Relaxed structures: VCl3

Hydrostatic pressure was applied to VCl3. The atoms and the lattice relaxed at each pressure.

VCl3 (R-3), at 2 GPa, spin-polarized, relaxed in PBE+D3(BJ) (VASP):
{"group": "R-3", "cell": {"a": 5.821, "c": 16.6}, "sites": [["Cl", "18f", 0.0003, 0.6602, 0.9182], ["V", "6c", 0, 0, 0.3334]]}

VCl3 (R-3), at 4 GPa, spin-polarized, relaxed in PBE+D3(BJ) (VASP):
{"group": "R-3", "cell": {"a": 5.741, "c": 16.235}, "sites": [["Cl", "18f", 0.0003, 0.3357, 0.9164], ["V", "6c", 0, 0, 0.3333]]}

VCl3 (R-3), at 6 GPa, spin-polarized, relaxed in PBE+D3(BJ) (VASP):
{"group": "R-3", "cell": {"a": 5.677, "c": 15.979}, "sites": [["Cl", "18f", 0.0002, 0.3323, 0.9152], ["V", "6c", 0, 0, 0.3333]]}
